Relaxed structures: Cu5SnSi

A uniaxial stress strained Cu5SnSi along [110]. Positive strain is tensile. Indices refer to the conventional cell of the ordered crystal (P4/mmm). The atoms and the rest of the lattice relaxed, so that the only stress is the imposed one.

Cu5SnSi (P4/mmm), relaxed in PBEsol (VASP):
{"group": "P4/mmm", "cell": {"a": 3.963, "c": 6.116}, "sites": [["Cu", "1a", 0, 0, 0], ["Cu", "4i", 0, 0.5, 0.291], ["Si", "1b", 0, 0, 0.5], ["Sn", "1c", 0.5, 0.5, 0]]}

Cu5SnSi (P4/mmm), -1% uniaxial strain along [110], relaxed in r2SCAN (VASP):
{"group": "Cmmm", "cell": {"a": 5.572, "b": 5.655, "c": 6.161}, "sites": [["Cu", "2a", 0, 0, 0], ["Cu", "8m", 0.25, 0.25, 0.2917], ["Si", "2d", 0, 0, 0.5], ["Sn", "2b", 0, 0.5, 0]]}

Cu5SnSi (P4/mmm), -1% uniaxial strain along [110], relaxed in PBEsol (VASP):
{"group": "Cmmm", "cell": {"a": 5.548, "b": 5.63, "c": 6.135}, "sites": [["Cu", "2a", 0, 0, 0], ["Cu", "8m", 0.25, 0.25, 0.2912], ["Si", "2d", 0, 0, 0.5], ["Sn", "2b", 0, 0.5, 0]]}

Cu5SnSi (P4/mmm), -2% uniaxial strain along [110], relaxed in r2SCAN (VASP):
{"group": "Cmmm", "cell": {"a": 5.516, "b": 5.682, "c": 6.177}, "sites": [["Cu", "2a", 0, 0, 0], ["Cu", "8m", 0.25, 0.25, 0.2919], ["Si", "2d", 0, 0, 0.5], ["Sn", "2b", 0, 0.5, 0]]}

Cu5SnSi (P4/mmm), -2% uniaxial strain along [110], relaxed in PBEsol (VASP):
{"group": "Cmmm", "cell": {"a": 5.492, "b": 5.66, "c": 6.149}, "sites": [["Cu", "2a", 0, 0, 0], ["Cu", "8m", 0.25, 0.25, 0.2914], ["Si", "2d", 0, 0, 0.5], ["Sn", "2b", 0, 0.5, 0]]}

Cu5SnSi (P4/mmm), -3% uniaxial strain along [110], relaxed in r2SCAN (VASP):
{"group": "Cmmm", "cell": {"a": 5.46, "b": 5.722, "c": 6.187}, "sites": [["Cu", "2a", 0, 0, 0], ["Cu", "8m", 0.25, 0.25, 0.292], ["Si", "2d", 0, 0, 0.5], ["Sn", "2b", 0, 0.5, 0]]}

Cu5SnSi (P4/mmm), -3% uniaxial strain along [110], relaxed in PBEsol (VASP):
{"group": "Cmmm", "cell": {"a": 5.436, "b": 5.704, "c": 6.155}, "sites": [["Cu", "2a", 0, 0, 0], ["Cu", "8m", 0.25, 0.25, 0.2914], ["Si", "2d", 0, 0, 0.5], ["Sn", "2b", 0, 0.5, 0]]}

Cu5SnSi (P4/mmm), -3% uniaxial strain along [110], other dimensions held, relaxed in r2SCAN (VASP):
{"group": "Cmmm", "cell": {"a": 5.46, "b": 5.629, "c": 6.142}, "sites": [["Cu", "2a", 0, 0, 0], ["Cu", "8m", 0.25, 0.25, 0.2917], ["Si", "2d", 0, 0, 0.5], ["Sn", "2b", 0, 0.5, 0]]}

Cu5SnSi (P4/mmm), -3% uniaxial strain along [110], other dimensions held, relaxed in PBEsol (VASP):
{"group": "Cmmm", "cell": {"a": 5.436, "b": 5.604, "c": 6.116}, "sites": [["Cu", "2a", 0, 0, 0], ["Cu", "8m", 0.25, 0.25, 0.2912], ["Si", "2d", 0, 0, 0.5], ["Sn", "2b", 0, 0.5, 0]]}
